GeBi2S2Te2 (Cm)

GeBi2S2Te2 was built from GeSb2S2Te2 (Cm; itself made from GeSb2Te4 by substitution) by replacing Sb by Bi.

How was it computed?
We optimised the atoms and lattice with plane-wave r2SCAN in VASP, keeping the symmetry. We then ran the hybrid HSE06 (VASP) on the result.

Computing times, on virtual CPUs of a shared Intel Xeon server
Method | k-points | One run
r2SCAN (VASP) | 5×5×2 | not given
r2SCAN (GPAW) | 5×5×2 | 29 min on 8 CPUs
LAK (VASP) | 5×5×2 | not given
HSE06 (VASP) | 3×3×1 | not given
One run is the wall time to compute the 14-atom cell from scratch, at fixed geometry with those k-points, plus any analysis of its bands, orbitals and charges, which differs between methods.

A machine-learned potential finds that this structure, once disturbed, distorts and gains at least 20 meV per atom. Spin-orbit coupling is left out of the properties listed below, though the crystal holds Bi and Te. The formation energy's elemental references include the S8 molecule.

Where are the atoms?
data_GeBi2S2Te2
_symmetry_space_group_name_H-M 'Cm'
_symmetry_Int_Tables_number 8
_cell_length_a 13.593
_cell_length_b 5.928
_cell_length_c 12.079
_cell_angle_alpha 90
_cell_angle_beta 114.38
_cell_angle_gamma 90
loop_
_atom_site_label
_atom_site_fract_x
_atom_site_fract_y
_atom_site_fract_z
S1 0.9807 0 0.754
S2 0.7965 0 0.4051
S3 0.2717 0 0.6291
S4 0.5273 0 0.5082
Ge1 0.9755 0 0.953
Ge2 0.9824 0 0.4882
Bi1 0.4764 0 0.27
Bi2 0.7459 0 0.1056
Bi3 0.475 0 0.7285
Bi4 0.757 0 0.5986
Te1 0.2458 0 0.1804
Te2 0.4994 0 0.9918
Te3 0.0092 0 0.2665
Te4 0.7574 0 0.8712

What is known of its stability?
At 0 K, the machine-learned potential MACE-MPA-0 finds it unstable, with imaginary vibration at the zone centre (down to 131i cm⁻¹).

What does the calculation predict?
Band gap (eV): r2SCAN gives 0.37, HSE06 gives 0.49
Formation energy (eV/atom): r2SCAN gives −0.152
Volume per atom (Å³): r2SCAN gives 31.66
Harmonic-mean electron mass (m_e): r2SCAN gives 0.167

In r2SCAN the gap is indirect; the valence edge is mainly Te p and Ge s; the conduction edge is mainly Bi p.